Hf6CuTe2 (P-62m)

This crystal was modelled from Zr6CuTe2 (P-62m) by replacing Zr by Hf.

r2SCAN: meta-GGA DFT (our DFT code), gave the structure
HSE06: hybrid DFT (our DFT code), relaxed for itself
PBEsol: plane-wave DFT (our DFT code), relaxed for itself
PET-MAD-S 1.6: machine-learned potential, relaxed for itself

Computing times, on virtual CPUs of a shared AMD EPYC server
Method | k-points | One run
r2SCAN (our DFT code) | 5×5×8 | 83 s on 1 CPU
r2SCAN (GPAW) | 5×5×8 | not given
PBEsol (our DFT code) | 5×5×8 | 63 s on 1 CPU
r2SCAN+SOC (our DFT code) | 5×5×8 | 2.5 min on 2 CPUs
HSE06 (our DFT code) | 5×5×8 | 1.7 min on 8 CPUs
PET-MAD-S 1.6 | n/a | under 1 s on 1 CPU
One run is the wall time to compute the 9-atom cell from scratch, at fixed geometry with those k-points, plus any analysis of its bands, orbitals and charges, which differs between methods.

HSE06 tends to make a metal's bands too wide and its moments too large, so a GGA is often nearer to measurement. The density of states is a broadened average over interpolated bands, and can be 20% or more from the value at the Fermi level itself.

data_Hf6CuTe2
_symmetry_space_group_name_H-M 'P-62m'
_symmetry_Int_Tables_number 189
_cell_length_a 7.551
_cell_length_b 7.551
_cell_length_c 3.762
_cell_angle_alpha 90
_cell_angle_beta 90
_cell_angle_gamma 120
loop_
_atom_site_label
_atom_site_fract_x
_atom_site_fract_y
_atom_site_fract_z
Cu1 0 0 0
Hf1 0 0.404 0
Hf2 0 0.7612 0.5
Te1 0.3333 0.6667 0.5

Method | Formation energy (eV/atom) | Volume per atom (Å³) | Bulk modulus (GPa) | Density of states at E_F (states/eV per atom)
r2SCAN | −0.417 | 20.64 | n/a | 0.42
HSE06 | −0.424 | 20.71 | n/a | 0.32
PBEsol | −0.418 | 20.14 | n/a | 0.46
PET-MAD-S 1.6 | −0.424 | 20.59 | 123 | n/a

It has no band gap in r2SCAN, and the states at the Fermi level are mainly Hf d. It has none in HSE06 either.

At 0 K, PET-MAD-S 1.6 finds no imaginary vibration in a supercell of 18 atoms.